SnV4CGe4 (I-4m2)

This crystal was modelled from SnSi4CGe4 (I-4m2; itself made from SiGe by substitution) by replacing Si by V.

r2SCAN: meta-GGA DFT (VASP), gave the structure
PBEsol: plane-wave DFT (VASP), relaxed for itself
BEEF-vdW: plane-wave DFT (VASP), at the r2SCAN geometry

Computing times, on virtual CPUs of a shared Intel Xeon server
Method | k-points | One run
r2SCAN (VASP) | 8×8×8 | not given
PBEsol (VASP) | 8×8×8 | not given
BEEF-vdW (VASP) | 8×8×8 | not given
PBEsol+DMFT (w2dynamics) | 10×10×10 | 19 min on 8 CPUs
One run is the wall time to compute the 10-atom cell from scratch, at fixed geometry with those k-points, plus any analysis of its bands, orbitals and charges, which differs between methods. DMFT's k-points and times are for primitive cells, which can have fewer atoms, and one run covers its bands and all the iterations of its loop.

An atom moved by 1.0 Å as the cell relaxed, so its bonds may not be those that it was built with. A machine-learned potential finds that this structure, once disturbed, distorts and gains at least 474 meV per atom. r2SCAN tends to overstate a metal's moments. The formation energy's elemental references include diamond-cubic C. BEEF-vdW is a GGA with nonlocal correlation for dispersion forces, fitted with surface chemistry in mind. The density of states is a broadened average over interpolated bands, and can be 20% or more from the value at the Fermi level itself. The spins were started parallel, and another order may lie lower.

The crystal is tetragonal (I-4m2). Its primitive cell in POSCAR format:
SnV4CGe4
1.0
-2.8282 0 -2.8282
2.8282 0 -2.8282
-2.8282 -12.7997 0
C V Ge Sn
1 4 4 1
Direct
0.25 0.25 0.5
0.7457 0.2543 0.5086
0.2543 0.7457 0.4914
0.6246 0.3754 0.7507
0.3754 0.6246 0.2493
0.6849 0.8151 0.6302
0.067 0.433 0.8661
0.433 0.067 0.1339
0.8151 0.6849 0.3698
0 0 0

Formation energy (eV/atom): r2SCAN gives 0.296, PBEsol gives 0.408
Spin moment per atom (μB): r2SCAN gives 0.55, PBEsol gives 0.26, BEEF-vdW gives 0.41
Volume per atom (Å³): r2SCAN gives 20.48, PBEsol gives 19.63
Density of states at E_F (states/eV per atom): r2SCAN gives 0.66, PBEsol gives 0.86, BEEF-vdW gives 0.87

It has no band gap in r2SCAN, and the states at the Fermi level are mainly V d. The machine-learned potential SevenNet-l3i5 has no result, as it relaxes the crystal to another structure. Dynamical mean-field theory (PBEsol+DMFT in w2dynamics; U = 4.9 eV and J = 0.64 eV on V d) describes the paramagnet at 600 K. Such results depend on U and J. The paramagnet is a metal whose carriers scatter strongly off the large moments of V, so no mass enhancement is given. It has unscreened d moments of up to 2.0 μB.

In r2SCAN it is unstable against its elements.